Relaxed structures: Cu2SeTe

One point defect at a time was put into Cu2SeTe: Se vacancy; Se interstitial. The perfect cell has 32 atoms. Its lattice was held, and the atoms relaxed.

Cu2SeTe (Pmm2), relaxed in r2SCAN+D3(BJ):
{"group": "Pmm2", "cell": {"a": 3.167, "b": 3.925, "c": 6.544}, "sites": [["Cu", "1b", 0, 0.5, 0.5283], ["Cu", "1c", 0.5, 0, 0.4464], ["Se", "1d", 0.5, 0.5, 0.2377], ["Te", "1a", 0, 0, 0.7876]]}

Cu2SeTe (Pmm2), relaxed in PBE+D3(BJ):
{"group": "Pmm2", "cell": {"a": 3.064, "b": 3.943, "c": 6.41}, "sites": [["Cu", "1b", 0, 0.5, 0.5387], ["Cu", "1c", 0.5, 0, 0.4364], ["Se", "1d", 0.5, 0.5, 0.2235], ["Te", "1a", 0, 0, 0.8014]]}

A neutral Se vacancy in Cu2SeTe (Pmm2), 32-atom cell, relaxed in r2SCAN+D3(BJ):
{"group": "Fmm2", "cell": {"a": 12.669, "b": 15.698, "c": 13.088}, "sites": [["Cu", "8c", 0, 0.1222, 0.2834], ["Cu", "8c", 0, 0.1284, 0.7629], ["Cu", "8d", 0.1121, 0, 0.7137], ["Cu", "8d", 0.1433, 0, 0.2675], ["Cu", "16e", 0.1316, 0.2427, 0.2334], ["Cu", "16e", 0.2268, 0.1243, 0.7769], ["Se", "4a", 0, 0, 0.3905], ["Se", "8b", 0.25, 0.25, 0.3815], ["Se", "8c", 0, 0.2459, 0.8766], ["Se", "8d", 0.1963, 0, 0.8766], ["Te", "16e", 0.1209, 0.1336, 0.596], ["Te", "16e", 0.1239, 0.1114, 0.1179]]}

A neutral Se vacancy in Cu2SeTe (Pmm2), 32-atom cell, relaxed in PBE+D3(BJ):
{"group": "Fmm2", "cell": {"a": 12.257, "b": 15.774, "c": 12.82}, "sites": [["Cu", "8c", 0, 0.1229, 0.2894], ["Cu", "8c", 0, 0.1241, 0.7701], ["Cu", "8d", 0.1146, 0, 0.7071], ["Cu", "8d", 0.1442, 0, 0.266], ["Cu", "16e", 0.1284, 0.2438, 0.228], ["Cu", "16e", 0.2273, 0.1249, 0.7822], ["Se", "4a", 0, 0, 0.3979], ["Se", "8b", 0.25, 0.25, 0.3877], ["Se", "8c", 0, 0.2438, 0.8845], ["Se", "8d", 0.1856, 0, 0.8807], ["Te", "16e", 0.123, 0.1334, 0.5888], ["Te", "16e", 0.1241, 0.1117, 0.1117]]}

A neutral Se interstitial in Cu2SeTe (Pmm2), 32-atom cell, relaxed in r2SCAN+D3(BJ):
{"group": "Fmm2", "cell": {"a": 12.669, "b": 15.698, "c": 13.088}, "sites": [["Cu", "8c", 0, 0.1292, 0.7703], ["Cu", "8c", 0, 0.13, 0.2679], ["Cu", "8d", 0.1182, 0, 0.7215], ["Cu", "8d", 0.158, 0, 0.2364], ["Cu", "16e", 0.1406, 0.2396, 0.2454], ["Cu", "16e", 0.2258, 0.1236, 0.7899], ["Se", "4a", 0, 0, 0.3497], ["Se", "4a", 0, 0, 0.5288], ["Se", "4a", 0, 0, 0.8779], ["Se", "8b", 0.25, 0.25, 0.3944], ["Se", "8c", 0, 0.2484, 0.3786], ["Se", "8d", 0.2232, 0, 0.8907], ["Te", "16e", 0.1234, 0.1223, 0.1082], ["Te", "16e", 0.1315, 0.1412, 0.6074]]}

A neutral Se interstitial in Cu2SeTe (Pmm2), 32-atom cell, relaxed in PBE+D3(BJ):
{"group": "Fmm2", "cell": {"a": 12.257, "b": 15.774, "c": 12.82}, "sites": [["Cu", "8c", 0, 0.1286, 0.27], ["Cu", "8c", 0, 0.1295, 0.7769], ["Cu", "8d", 0.117, 0, 0.7172], ["Cu", "8d", 0.1581, 0, 0.2316], ["Cu", "16e", 0.141, 0.2385, 0.2416], ["Cu", "16e", 0.2238, 0.1235, 0.793], ["Se", "4a", 0, 0, 0.3528], ["Se", "4a", 0, 0, 0.5419], ["Se", "4a", 0, 0, 0.8854], ["Se", "8b", 0.25, 0.25, 0.4001], ["Se", "8c", 0, 0.2473, 0.3851], ["Se", "8d", 0.2269, 0, 0.8965], ["Te", "16e", 0.123, 0.1221, 0.0999], ["Te", "16e", 0.131, 0.1446, 0.6017]]}
